Cubic AuCuGaAl from first principles

AuCuGaAl was modelled from NiCuGaAl (F-43m) by replacing Ni by Au.

Method
Our DFT code relaxed the cell in r2SCAN, with our DFT code's soft PAW datasets, plane waves to 500 eV, Gaussian smearing of 0.1 eV. A copy was also relaxed with the hybrid HSE06 (our DFT code), PBEsol (our DFT code) and the hybrid HSEsol+SOC (our DFT code).

Computing times, on virtual CPUs of a shared AMD EPYC server
Method | k-points | One run
r2SCAN (our DFT code) | 11×11×11 | 27 s on 1 CPU
r2SCAN (VASP) | 11×11×11 | not given
PBEsol (our DFT code) | 11×11×11 | 17 s on 1 CPU
SCAN (GPAW) | 11×11×11 | not given
HSE06 (our DFT code) | 9×9×9 | 35 s on 4 CPUs
HSEsol+SOC (our DFT code) | 9×9×9 | 88 s on 12 CPUs
RPA@r2SCAN (VASP) | n/a | not given
One run is the wall time to compute the 4-atom cell from scratch, at fixed geometry with those k-points, plus any analysis of its bands, orbitals and charges, which differs between methods. The RPA's time for a cell covers about twenty starts of its program, on the primitive cell and several k-meshes, which count as one run.

A machine-learned potential finds that this structure, once disturbed, distorts and gains at least 100 meV per atom. The Fermi velocity is from interpolated bands, which at times puts it 10 to 20% too low. HSE06 tends to make a metal's bands too wide and its moments too large, so a GGA is often nearer to measurement. HSEsol+SOC tends to make a metal's bands too wide and its moments too large, so a GGA is often nearer to measurement. HSEsol is HSE06's screened hybrid on PBEsol in place of PBE. The density of states is a broadened average over interpolated bands, and can be 20% or more from the value at the Fermi level itself.

Structure
The crystal is cubic (F-43m). Its primitive cell in fractional coordinates:
a, b, c = 4.395, 4.395, 4.395 Å; α, β, γ = 60°, 60°, 60°
Al 0.25 0.25 0.25
Au 0 0 0
Cu 0.5 0.5 0.5
Ga 0.75 0.75 0.75

Stability
At 0 K, PBEsol finds it unstable against strain, though HSEsol+SOC finds no imaginary vibration at the zone centre. The RPA's numerical error is about 5 meV per atom in a crystal with a clear gap and 15 in one without, or at times three times that, so it doesn't resolve smaller differences. In RPA@r2SCAN (VASP), at the r2SCAN geometry, this crystal's formation energy from the elements is −0.035 eV/atom.

Properties
Property | Method and value
Formation energy (eV/atom) | r2SCAN gives −0.030, HSE06 gives −0.082, PBEsol gives −0.087
Volume per atom (Å³) | r2SCAN gives 15.01, HSE06 gives 15.38, PBEsol gives 14.94, HSEsol+SOC gives 14.71
Density of states at E_F (states/eV per atom) | r2SCAN gives 0.41, HSE06 gives 0.37, PBEsol gives 0.43, HSEsol+SOC gives 0.35
Highest phonon at Γ (cm⁻¹) | HSE06 gives 196, PBEsol gives 207, HSEsol+SOC gives 216
Mean Fermi velocity (10⁵ m/s) | r2SCAN gives 8.8, HSE06 gives 9.9, PBEsol gives 8.7, HSEsol+SOC gives 8.5

It has no band gap in r2SCAN. It has none in HSE06 or HSEsol+SOC either.